Computed properties of Pd2Se2IBr3 (Pm)

This crystal was built from PdTeI2 (P-1) by replacing 75% of the I by Br in an ordered pattern, then replacing Te by Se.

Method
Structure relaxed by r2SCAN+rVV10 in our DFT code. Also run on that structure: the hybrid HSE06 (VASP). Relaxed separately: rVV10 (our DFT code).

Computing times, on virtual CPUs of a shared AMD EPYC server
Method | k-points | One run
r2SCAN+rVV10 (our DFT code) | 7×4×3 | 71 s on 1 CPU
r2SCAN+rVV10 (VASP) | 7×4×3 | not given
rVV10 (our DFT code) | 7×4×3 | 50 s on 1 CPU
r2SCAN (GPAW) | 7×4×3 | not given
HLE17 (VASP) | 7×4×3 | not given
HSE06 (VASP) | 4×2×2 | not given
HISS+SOC (our DFT code) | 4×2×2 | 6.2 min on 2 CPUs
One run is the wall time to compute the 8-atom cell from scratch, at fixed geometry with those k-points, plus any analysis of its bands, orbitals and charges, which differs between methods.

A machine-learned potential finds that this structure, once disturbed, distorts and gains at least 7 meV per atom. Spin-orbit coupling is left out of the properties listed below, though the crystal holds I. The formation energy's elemental references include the Br2 molecule and the I2 molecule.

Structure
{"space_group": "Pm (No. 6)", "abc_angstrom": [6.621, 3.704, 8.867], "angles": [90, 111.54, 90], "sites": [["Pd", "1b", 0.2594, 0.5, 0.511], ["Pd", "1a", 0.7338, 0, 0.4817], ["Se", "1b", 0.6545, 0.5, 0.6484], ["Se", "1a", 0.3383, 0, 0.3462], ["Br", "1b", 0.8606, 0.5, 0.3141], ["Br", "1a", 0.1373, 0, 0.6813], ["Br", "1b", 0.3074, 0.5, 0.0995], ["I", "1a", 0.7087, 0, 0.9177]]}

Stability
At 0 K, r2SCAN+rVV10 finds it unstable, with imaginary vibration at the zone centre (down to 69i cm⁻¹).

Properties
Property | Method and value
Band gap (eV) | r2SCAN+rVV10 gives 0.08, HSE06 gives 0.30, rVV10 gives 0.00
Formation energy (eV/atom) | r2SCAN+rVV10 gives −0.445, rVV10 gives −0.448
Volume per atom (Å³) | r2SCAN+rVV10 gives 25.28, rVV10 gives 26.22
Highest TO phonon at Γ (cm⁻¹) | r2SCAN+rVV10 gives 248, rVV10 gives 226